Relaxed structures: Cd4S2SeTe

In Cd4S2SeTe, every Cd atom was replaced by Mg, Zn, Hg or Pb. Each began in the structure of Cd4S2SeTe, and the atoms and the lattice relaxed within its symmetry.

Cd4S2SeTe (I-42m), relaxed in vdW-DF3-opt2 (Quantum ESPRESSO):
{"group": "I-42m", "cell": {"a": 6.122, "c": 12.213}, "sites": [["Cd", "8i", 0.2393, 0.2393, 0.6355], ["S", "4d", 0, 0.5, 0.25], ["Se", "2b", 0, 0, 0.5], ["Te", "2a", 0, 0, 0]]}

Cd4S2SeTe (I-42m), relaxed in r2SCAN+rVV10 (our DFT code):
{"group": "I-42m", "cell": {"a": 6.087, "c": 12.113}, "sites": [["Cd", "8i", 0.2391, 0.2391, 0.6356], ["S", "4d", 0, 0.5, 0.25], ["Se", "2b", 0, 0, 0.5], ["Te", "2a", 0, 0, 0]]}

Cd4S2SeTe (I-42m), relaxed in HSE06 (VASP):
{"group": "I-42m", "cell": {"a": 6.123, "c": 12.231}, "sites": [["Cd", "8i", 0.2397, 0.2397, 0.6351], ["S", "4d", 0, 0.5, 0.25], ["Se", "2b", 0, 0, 0.5], ["Te", "2a", 0, 0, 0]]}

Cd4S2SeTe (I-42m), relaxed in LDA (CP2K):
{"group": "I-42m", "cell": {"a": 6.025, "c": 12.017}, "sites": [["Cd", "8i", 0.2393, 0.2393, 0.6351], ["S", "4d", 0, 0.5, 0.25], ["Se", "2b", 0, 0, 0.5], ["Te", "2a", 0, 0, 0]]}

Mg4S2SeTe (I-42m), relaxed in vdW-DF3-opt2 (Quantum ESPRESSO):
{"group": "I-42m", "cell": {"a": 5.951, "c": 11.776}, "sites": [["Mg", "8i", 0.2368, 0.2368, 0.6372], ["S", "4d", 0, 0.5, 0.25], ["Se", "2b", 0, 0, 0.5], ["Te", "2a", 0, 0, 0]]}

Mg4S2SeTe (I-42m), relaxed in r2SCAN+rVV10 (our DFT code):
{"group": "I-42m", "cell": {"a": 5.932, "c": 11.729}, "sites": [["Mg", "8i", 0.2366, 0.2366, 0.6372], ["S", "4d", 0, 0.5, 0.25], ["Se", "2b", 0, 0, 0.5], ["Te", "2a", 0, 0, 0]]}

Mg4S2SeTe (I-42m), relaxed in HSE06 (VASP):
{"group": "I-42m", "cell": {"a": 5.941, "c": 11.771}, "sites": [["Mg", "8i", 0.2368, 0.2368, 0.6371], ["S", "4d", 0, 0.5, 0.25], ["Se", "2b", 0, 0, 0.5], ["Te", "2a", 0, 0, 0]]}

Mg4S2SeTe (I-42m), relaxed in LDA (CP2K):
{"group": "I-42m", "cell": {"a": 5.924, "c": 11.704}, "sites": [["Mg", "8i", 0.2368, 0.2368, 0.6367], ["S", "4d", 0, 0.5, 0.25], ["Se", "2b", 0, 0, 0.5], ["Te", "2a", 0, 0, 0]]}

Zn4S2SeTe (I-42m), relaxed in vdW-DF3-opt2 (Quantum ESPRESSO):
{"group": "I-42m", "cell": {"a": 5.648, "c": 11.266}, "sites": [["S", "4d", 0, 0.5, 0.25], ["Se", "2b", 0, 0, 0.5], ["Te", "2a", 0, 0, 0], ["Zn", "8i", 0.2385, 0.2385, 0.6362]]}

Zn4S2SeTe (I-42m), relaxed in r2SCAN+rVV10 (our DFT code):
{"group": "I-42m", "cell": {"a": 5.622, "c": 11.206}, "sites": [["S", "4d", 0, 0.5, 0.25], ["Se", "2b", 0, 0, 0.5], ["Te", "2a", 0, 0, 0], ["Zn", "8i", 0.2385, 0.2385, 0.6362]]}

Zn4S2SeTe (I-42m), relaxed in HSE06 (VASP):
{"group": "I-42m", "cell": {"a": 5.679, "c": 11.331}, "sites": [["S", "4d", 0, 0.5, 0.25], ["Se", "2b", 0, 0, 0.5], ["Te", "2a", 0, 0, 0], ["Zn", "8i", 0.2389, 0.2389, 0.6358]]}

Zn4S2SeTe (I-42m), relaxed in LDA (CP2K):
{"group": "I-42m", "cell": {"a": 5.562, "c": 11.099}, "sites": [["S", "4d", 0, 0.5, 0.25], ["Se", "2b", 0, 0, 0.5], ["Te", "2a", 0, 0, 0], ["Zn", "8i", 0.2384, 0.2384, 0.6365]]}

Hg4S2SeTe (I-42m), relaxed in vdW-DF3-opt2 (Quantum ESPRESSO):
{"group": "I-42m", "cell": {"a": 6.173, "c": 12.366}, "sites": [["Hg", "8i", 0.2403, 0.2403, 0.6352], ["S", "4d", 0, 0.5, 0.25], ["Se", "2b", 0, 0, 0.5], ["Te", "2a", 0, 0, 0]]}

Hg4S2SeTe (I-42m), relaxed in r2SCAN+rVV10 (our DFT code):
{"group": "I-42m", "cell": {"a": 6.117, "c": 12.225}, "sites": [["Hg", "8i", 0.2406, 0.2406, 0.6351], ["S", "4d", 0, 0.5, 0.25], ["Se", "2b", 0, 0, 0.5], ["Te", "2a", 0, 0, 0]]}

Hg4S2SeTe (I-42m), relaxed in HSE06 (VASP):
{"group": "I-42m", "cell": {"a": 6.152, "c": 12.325}, "sites": [["Hg", "8i", 0.2412, 0.2412, 0.6344], ["S", "4d", 0, 0.5, 0.25], ["Se", "2b", 0, 0, 0.5], ["Te", "2a", 0, 0, 0]]}

Hg4S2SeTe (I-42m), relaxed in LDA (CP2K):
{"group": "I-42m", "cell": {"a": 6.05, "c": 12.117}, "sites": [["Hg", "8i", 0.2401, 0.2401, 0.6354], ["S", "4d", 0, 0.5, 0.25], ["Se", "2b", 0, 0, 0.5], ["Te", "2a", 0, 0, 0]]}

Pb4S2SeTe (I-42m), unstable to distortion according to a learned potential, relaxed in vdW-DF3-opt2 (Quantum ESPRESSO):
{"group": "I-42m", "cell": {"a": 6.882, "c": 13.25}, "sites": [["Pb", "8i", 0.2376, 0.2376, 0.6385], ["S", "4d", 0, 0.5, 0.25], ["Se", "2b", 0, 0, 0.5], ["Te", "2a", 0, 0, 0]]}

Pb4S2SeTe (I-42m), unstable to distortion according to a learned potential, relaxed in HSE06 (VASP):
{"group": "I-42m", "cell": {"a": 6.835, "c": 13.606}, "sites": [["Pb", "8i", 0.2378, 0.2378, 0.6373], ["S", "4d", 0, 0.5, 0.25], ["Se", "2b", 0, 0, 0.5], ["Te", "2a", 0, 0, 0]]}

Hg4S2SeTe (I-42m), held on the lattice of Cd4S2SeTe, relaxed in vdW-DF3-opt2 (Quantum ESPRESSO):
{"group": "I-42m", "cell": {"a": 6.122, "c": 12.213}, "sites": [["Hg", "8i", 0.2401, 0.2401, 0.6355], ["S", "4d", 0, 0.5, 0.25], ["Se", "2b", 0, 0, 0.5], ["Te", "2a", 0, 0, 0]]}

Hg4S2SeTe (I-42m), held on the lattice of Cd4S2SeTe, relaxed in r2SCAN+rVV10 (our DFT code):
{"group": "I-42m", "cell": {"a": 6.087, "c": 12.114}, "sites": [["Hg", "8i", 0.2405, 0.2405, 0.6353], ["S", "4d", 0, 0.5, 0.25], ["Se", "2b", 0, 0, 0.5], ["Te", "2a", 0, 0, 0]]}

Hg4S2SeTe (I-42m), held on the lattice of Cd4S2SeTe, relaxed in HSE06 (VASP):
{"group": "I-42m", "cell": {"a": 6.123, "c": 12.231}, "sites": [["Hg", "8i", 0.2411, 0.2411, 0.6346], ["S", "4d", 0, 0.5, 0.25], ["Se", "2b", 0, 0, 0.5], ["Te", "2a", 0, 0, 0]]}

Hg4S2SeTe (I-42m), held on the lattice of Cd4S2SeTe, relaxed in LDA (CP2K):
{"group": "I-42m", "cell": {"a": 6.025, "c": 12.016}, "sites": [["Hg", "8i", 0.2399, 0.2399, 0.6356], ["S", "4d", 0, 0.5, 0.25], ["Se", "2b", 0, 0, 0.5], ["Te", "2a", 0, 0, 0]]}
